Crystal record: CoAs6Te2 (P-62m)

The starting structure is that of Sc6FeTe2 (P-62m), with Sc replaced by As and Fe replaced by Co.

Method
LDA: plane-wave DFT (VASP), gave the structure
PET-OMat-S: machine-learned potential, relaxed for itself
r2SCAN: meta-GGA DFT (our DFT code), relaxed for itself
PBE: plane-wave DFT (our DFT code), relaxed for itself

Computing times, on virtual CPUs of a shared Intel Xeon (Granite Rapids) server
Method | k-points | One run
LDA (VASP) | 5×5×8 | not given
PBE (our DFT code) | 5×5×8 | 2.6 min on 1 CPU
r2SCAN (our DFT code) | 5×5×8 | 74 s on 1 CPU
PET-OMat-S | n/a | under 1 s on 1 CPU
One run is the wall time to compute the 9-atom cell from scratch, at fixed geometry with those k-points, plus any analysis of its bands, orbitals and charges, which differs between methods.

A machine-learned potential finds that this structure, once disturbed, distorts and gains at least 139 meV per atom. The density of states is a broadened average over interpolated bands, and can be 20% or more from the value at the Fermi level itself. The properties listed below are for a state with no moment on Co.

Structure
Hexagonal, P-62m (No. 189), with a = 7.589 Å, c = 3.659 Å
Co 1a (0, 0, 0)
As 3g (0, 0.2241, 1/2), 3f (0, 0.6714, 0)
Te 2d (1/3, 2/3, 1/2)

Properties
Property | LDA | PET-OMat-S | r2SCAN | PBE
Formation energy (eV/atom) | 0.195 | 0.252 | 0.374 | 0.239
Volume per atom (Å³) | 20.28 | 21.72 | 21.53 | 21.81
Density of states at E_F (states/eV per atom) | 0.59 | n/a | 0.53 | 0.55
Highest phonon at Γ (cm⁻¹) | n/a | 176 | 175 | n/a

It has no band gap in LDA, and the states at the Fermi level are mainly As p and Co d. With 6×6×11 k-points in place of 5×5×8, LDA gives a density of states at E_F of 0.54 states/eV per atom.

Stability
At 0 K, LDA in our DFT code finds it unstable, with imaginary vibration at the zone centre (down to 80i cm⁻¹). In LDA it is unstable against its elements.